Relaxed structures: GaAlP2

Superlattices of GaAlP2 and InAlP2 were built with (001) interfaces. Each has n planes of Ga and then n of In, and n was varied. Each stands free: its atoms and lattice relaxed, so the two kinds of layer share one in-plane lattice. The two pure crystals are given unstrained, in the same structure.

InGaAl2P4 (P-4m2), 1 + 1 superlattice, relaxed in PBE (VASP):
{"group": "P-4m2", "cell": {"a": 3.968, "c": 11.241}, "sites": [["Al", "2f", 0.5, 0.5, 0.2594], ["Ga", "1d", 0, 0, 0.5], ["In", "1a", 0, 0, 0], ["P", "2g", 0, 0.5, 0.1415], ["P", "2g", 0, 0.5, 0.6211]]}

InGaAl2P4 (P-4m2), 2 + 2 superlattice, relaxed in PBE (VASP):
{"group": "P-4m2", "cell": {"a": 3.968, "c": 22.482}, "sites": [["Al", "1b", 0.5, 0.5, 0], ["Al", "1c", 0.5, 0.5, 0.5], ["Al", "2f", 0.5, 0.5, 0.2595], ["Ga", "2e", 0, 0, 0.3798], ["In", "2e", 0, 0, 0.1298], ["P", "2g", 0, 0.5, 0.2006], ["P", "2g", 0, 0.5, 0.4404], ["P", "2g", 0, 0.5, 0.6807], ["P", "2g", 0, 0.5, 0.941]]}

InGaAl2P4 (P-4m2), 3 + 3 superlattice, relaxed in PBE (VASP):
{"group": "P-4m2", "cell": {"a": 3.972, "c": 33.666}, "sites": [["Al", "2f", 0.5, 0.5, 0.0866], ["Al", "2f", 0.5, 0.5, 0.2596], ["Al", "2f", 0.5, 0.5, 0.4199], ["Ga", "1d", 0, 0, 0.5], ["Ga", "2e", 0, 0, 0.3398], ["In", "1a", 0, 0, 0], ["In", "2e", 0, 0, 0.1731], ["P", "2g", 0, 0.5, 0.0472], ["P", "2g", 0, 0.5, 0.2203], ["P", "2g", 0, 0.5, 0.3802], ["P", "2g", 0, 0.5, 0.5404], ["P", "2g", 0, 0.5, 0.7006], ["P", "2g", 0, 0.5, 0.8741]]}
